Relaxed structures: WTe2

Sheets with different numbers of (0001) layers were taken from layered WTe2, stacked as in the bulk. Each sheet stands free in vacuum, and its atoms and in-plane lattice relaxed.

WTe2 (P-6m2), relaxed in r2SCAN+rVV10 (our DFT code):
{"group": "P-6m2", "cell": {"a": 3.537, "c": 22.058}, "sites": [["Te", "2g", 0, 0, 0.2406], ["Te", "2g", 0, 0, 0.4038], ["Te", "2h", "1/3", "2/3", 0.0816], ["W", "1a", 0, 0, 0], ["W", "2h", "1/3", "2/3", 0.3222]]}

WTe2 (P-6m2), relaxed in rVV10 (our DFT code):
{"group": "P-6m2", "cell": {"a": 3.594, "c": 22.032}, "sites": [["Te", "2g", 0, 0, 0.2406], ["Te", "2g", 0, 0, 0.4069], ["Te", "2h", "1/3", "2/3", 0.0831], ["W", "1a", 0, 0, 0], ["W", "2h", "1/3", "2/3", 0.3237]]}

WTe2 (P-6m2), relaxed in rev-vdW-DF2 (CP2K):
{"group": "P-6m2", "cell": {"a": 3.583, "c": 22.172}, "sites": [["Te", "2g", 0, 0, 0.2407], ["Te", "2g", 0, 0, 0.4053], ["Te", "2h", "1/3", "2/3", 0.0823], ["W", "1a", 0, 0, 0], ["W", "2h", "1/3", "2/3", 0.323]]}

A sheet of WTe2 (P-6m2), 1 layer, relaxed in r2SCAN+rVV10 (our DFT code):
3
Lattice="3.5378 0 0 -1.7689 3.0638 0 0 0 16.6636" pbc="T T F"
Te 1.769 1.021 6.534
W 0 0 8.332
Te 1.769 1.021 10.13

A sheet of WTe2 (P-6m2), 1 layer, relaxed in rVV10 (our DFT code):
3
Lattice="3.5915 0 0 -1.7958 3.1104 0 0 0 16.6636" pbc="T T F"
Te 1.796 1.037 6.5
W 0 0 8.332
Te 1.796 1.037 10.163

A sheet of WTe2 (P-6m2), 1 layer, relaxed in rev-vdW-DF2 (CP2K):
3
Lattice="3.5816 0 0 -1.7908 3.1017 0 0 0 16.6636" pbc="T T F"
Te 1.791 1.034 6.509
W 0 0 8.332
Te 1.791 1.034 10.154

A sheet of WTe2 (P-6m2), 2 layers, relaxed in r2SCAN+rVV10 (our DFT code):
6
Lattice="3.5381 0 0 -1.769 3.0641 0 0 0 23.7959" pbc="T T F"
Te 1.769 1.021 6.543
W 0 0 8.341
Te 1.769 1.021 10.141
Te 0 0 13.655
W 1.769 1.021 15.455
Te 0 0 17.253

A sheet of WTe2 (P-6m2), 2 layers, relaxed in rVV10 (our DFT code):
6
Lattice="3.594 0 0 -1.797 3.1125 0 0 0 23.7959" pbc="T T F"
Te 1.797 1.037 6.501
W 0 0 8.331
Te 1.797 1.037 10.163
Te 0 0 13.632
W 1.797 1.037 15.465
Te 0 0 17.295

A sheet of WTe2 (P-6m2), 2 layers, relaxed in rev-vdW-DF2 (CP2K):
6
Lattice="3.5831 0 0 -1.7916 3.1031 0 0 0 23.7959" pbc="T T F"
Te 1.792 1.034 6.495
W 0 0 8.316
Te 1.792 1.034 10.141
Te 0 0 13.655
W 1.792 1.034 15.48
Te 0 0 17.301

A sheet of WTe2 (P-6m2), 3 layers, relaxed in r2SCAN+rVV10 (our DFT code):
9
Lattice="3.5368 0 0 -1.7684 3.063 0 0 0 31.5635" pbc="T T F"
Te 1.768 1.021 6.526
W 0 0 8.324
Te 1.768 1.021 10.125
Te 0 0 13.631
W 1.768 1.021 15.431
Te 0 0 17.231
Te 0 0 21.472
W 1.768 1.021 23.272
Te 0 0 25.071

A sheet of WTe2 (P-6m2), 3 layers, relaxed in rVV10 (our DFT code):
9
Lattice="3.5927 0 0 -1.7963 3.1114 0 0 0 31.5635" pbc="T T F"
Te 1.796 1.037 6.493
W 0 0 8.323
Te 1.796 1.037 10.156
Te 0 0 13.63
W 1.796 1.037 15.464
Te 0 0 17.296
Te 0 0 21.407
W 1.796 1.037 23.24
Te 0 0 25.071

A sheet of WTe2 (P-6m2), 3 layers, relaxed in rev-vdW-DF2 (CP2K):
9
Lattice="3.5812 0 0 -1.7906 3.1014 0 0 0 31.5635" pbc="T T F"
Te 1.791 1.034 6.466
W 0 0 8.288
Te 1.791 1.034 10.113
Te 0 0 13.626
W 1.791 1.034 15.451
Te 0 0 17.275
Te 0 0 21.464
W 1.791 1.034 23.289
Te 0 0 25.111
